Relaxed structures: Cd5Zn2Se3Te4

Shear strain was applied to Cd5Zn2Se3Te4 between [1-100] and [11-20]. The strain is the decrease of the right angle between them, in hundredths of a radian. Indices refer to the conventional cell of the ordered crystal (R3m). Only the atoms relaxed in the strained cells.

Cd5Zn2Se3Te4 (R3m), relaxed in PBEsol (VASP):
{"group": "R3m", "cell": {"a": 4.382, "c": 75.227}, "sites": [["Cd", "3a", 0, 0, 0.0016], ["Cd", "3a", 0, 0, 0.1391], ["Cd", "3a", 0, 0, 0.2887], ["Cd", "3a", 0, 0, 0.7143], ["Cd", "3a", 0, 0, 0.8576], ["Se", "3a", 0, 0, 0.3919], ["Se", "3a", 0, 0, 0.6792], ["Se", "3a", 0, 0, 0.9665], ["Te", "3a", 0, 0, 0.102], ["Te", "3a", 0, 0, 0.2514], ["Te", "3a", 0, 0, 0.5389], ["Te", "3a", 0, 0, 0.8206], ["Zn", "3a", 0, 0, 0.4244], ["Zn", "3a", 0, 0, 0.5738]]}

Cd5Zn2Se3Te4 (R3m), +1.12% shear strain between [1-100] and [11-20], relaxed in r2SCAN (VASP):
14
Lattice="3.813 -2.1872 0 -0.0247 -4.4172 0 -1.2628 2.2014 -25.2942" pbc="T T T"
Se 2.525 -4.399 -22.759
Cd 0 -0.007 -21.915
Te 0 0.005 -19.077
Zn 1.263 -2.205 -18.248
Te 1.263 -2.201 -15.606
Cd 2.525 -4.416 -14.49
Te 2.525 -4.394 -11.677
Cd -0.001 -0.004 -10.552
Te 0 0.01 -7.731
Zn 1.263 -2.2 -6.899
Se 1.263 -2.196 -4.444
Cd 2.526 -4.409 -3.614
Se 2.525 -4.398 -0.956
Cd 0 -0.007 -0.123

Cd5Zn2Se3Te4 (R3m), +1.12% shear strain between [1-100] and [11-20], relaxed in PBEsol (VASP):
14
Lattice="3.7824 -2.1696 0 -0.0245 -4.3817 0 -1.2526 2.1837 -25.0757" pbc="T T T"
Se 2.504 -4.361 -22.557
Cd -0.002 -0.004 -21.721
Te -0.001 0.008 -18.909
Zn 1.252 -2.184 -18.09
Te 1.253 -2.181 -15.466
Cd 2.505 -4.378 -14.362
Te 2.505 -4.361 -11.576
Cd 0 -0.007 -10.465
Te 0 0.007 -7.672
Zn 1.253 -2.186 -6.851
Se 1.254 -2.18 -4.407
Cd 2.506 -4.375 -3.583
Se 2.506 -4.364 -0.945
Cd 0.001 -0.007 -0.12

Cd5Zn2Se3Te4 (R3m), +2.25% shear strain between [1-100] and [11-20], relaxed in r2SCAN (VASP):
14
Lattice="3.8005 -2.1656 0 -0.0497 -4.4172 0 -1.2503 2.1942 -25.2942" pbc="T T T"
Se 2.499 -4.382 -22.759
Cd -0.001 -0.016 -21.915
Te -0.001 0.014 -19.077
Zn 1.25 -2.196 -18.248
Te 1.249 -2.194 -15.606
Cd 2.5 -4.416 -14.49
Te 2.498 -4.372 -11.677
Cd -0.002 -0.009 -10.552
Te 0.004 0.023 -7.731
Zn 1.255 -2.188 -6.899
Se 1.252 -2.186 -4.444
Cd 2.502 -4.403 -3.614
Se 2.5 -4.38 -0.956
Cd -0.001 -0.014 -0.123

Cd5Zn2Se3Te4 (R3m), +2.25% shear strain between [1-100] and [11-20], relaxed in PBEsol (VASP):
14
Lattice="3.77 -2.1481 0 -0.0493 -4.3817 0 -1.2402 2.1766 -25.0757" pbc="T T T"
Se 2.48 -4.344 -22.557
Cd -0.001 -0.012 -21.721
Te -0.001 0.014 -18.909
Zn 1.24 -2.179 -18.09
Te 1.239 -2.172 -15.466
Cd 2.48 -4.375 -14.362
Te 2.479 -4.338 -11.577
Cd -0.001 -0.012 -10.464
Te 0 0.017 -7.672
Zn 1.241 -2.177 -6.851
Se 1.241 -2.169 -4.407
Cd 2.482 -4.368 -3.583
Se 2.482 -4.344 -0.945
Cd 0.002 -0.014 -0.12

Cd5Zn2Se3Te4 (R3m), +3.38% shear strain between [1-100] and [11-20], relaxed in r2SCAN (VASP):
14
Lattice="3.7881 -2.1439 0 -0.0746 -4.4172 0 -1.2378 2.187 -25.2942" pbc="T T T"
Se 2.474 -4.365 -22.759
Cd -0.001 -0.025 -21.914
Te -0.002 0.02 -19.077
Zn 1.237 -2.19 -18.248
Te 1.236 -2.187 -15.606
Cd 2.474 -4.415 -14.49
Te 2.472 -4.35 -11.677
Cd -0.003 -0.015 -10.552
Te 0.007 0.036 -7.731
Zn 1.246 -2.174 -6.898
Se 1.239 -2.175 -4.444
Cd 2.477 -4.396 -3.614
Se 2.475 -4.362 -0.956
Cd -0.001 -0.022 -0.123

Cd5Zn2Se3Te4 (R3m), +3.38% shear strain between [1-100] and [11-20], relaxed in PBEsol (VASP):
14
Lattice="3.7576 -2.1267 0 -0.0741 -4.3817 0 -1.2279 2.1695 -25.0757" pbc="T T T"
Se 2.456 -4.326 -22.557
Cd 0 -0.02 -21.721
Te 0 0.021 -18.909
Zn 1.228 -2.174 -18.09
Te 1.226 -2.162 -15.466
Cd 2.455 -4.372 -14.362
Te 2.453 -4.315 -11.577
Cd -0.002 -0.016 -10.464
Te -0.001 0.028 -7.672
Zn 1.228 -2.168 -6.85
Se 1.229 -2.159 -4.407
Cd 2.457 -4.363 -3.583
Se 2.458 -4.325 -0.945
Cd 0.002 -0.02 -0.121
